Orthorhombic ZrNiSb from first principles

The starting structure is Materials Project mp-20697.

Method
VASP relaxed the atoms and the lattice in PBE, with PBE PAW potentials (Ni_pv, Zr_sv, Sb), a 520 eV cutoff, Gaussian smearing of 0.1 eV and 4×6×4 k-points along the computed cell's own vectors. The spins are collinear and spin–orbit coupling is left out, so no moment has an orbital part. An atom's moment is the part within a sphere round it, so the atoms' moments needn't add up to the cell's.

Computing times, on virtual CPUs of a shared server
Method | k-points | Work | Runs | Total CPU time
PBE (VASP) | 4×6×4 | 1 cell of 12 atoms, relaxed | 6 | 6.7 h
A total includes any relaxation, mostly from another method's geometry, and further runs for band edges, spin states, other properties or references, whose cells and meshes can differ.

The PBE formation energy is against the pure elements, each relaxed by the same method, and has no fitted corrections. In a test on known compounds, such values lay typically 0.05 eV per atom from measured enthalpies, and over 0.18 in one case of ten. It doesn't show whether the crystal is stable against other compounds.

Structure
The crystal is orthorhombic (Pnma). Its 12-atom cell in POSCAR format:
ZrNiSb
1.0
6.7521 0 0
0 4.187 0
0 0 7.6421
Ni Zr Sb
4 4 4
Direct
0.6824 0.25 0.9125
0.3176 0.75 0.0875
0.1824 0.25 0.5875
0.8176 0.75 0.4125
0.9995 0.75 0.8054
0.0005 0.25 0.1946
0.4995 0.75 0.6946
0.5005 0.25 0.3054
0.7927 0.25 0.5927
0.2073 0.75 0.4073
0.2927 0.25 0.9073
0.7073 0.75 0.0927

Spin moments in μB, in the same order of atoms:
PBE: 0.00 0.00 0.00 0.00 0.00 0.00 0.00 0.00 0.00 0.00 0.00 0.00

Results
Net spin moment of the 12-atom cell: PBE gives 0.00 μB
Formation energy: PBE gives −0.642 eV/atom
Volume: PBE gives 18.00 Å³ per atom

In PBE the state given has no atom with a moment of 0.1 μB or more, and no gap or one of under 0.1 eV. Its spins started with sizes of 1.5 μB on Ni. The crystal was first relaxed from a start with parallel spins, and two other patterns of signs were then tried at that geometry. Both ended with much the same moments as the first. An order that wasn't tried may lie lower. The relaxation kept the symmetry of the atoms and their starting spins. Any distortions of under 0.02 Å were then averaged out.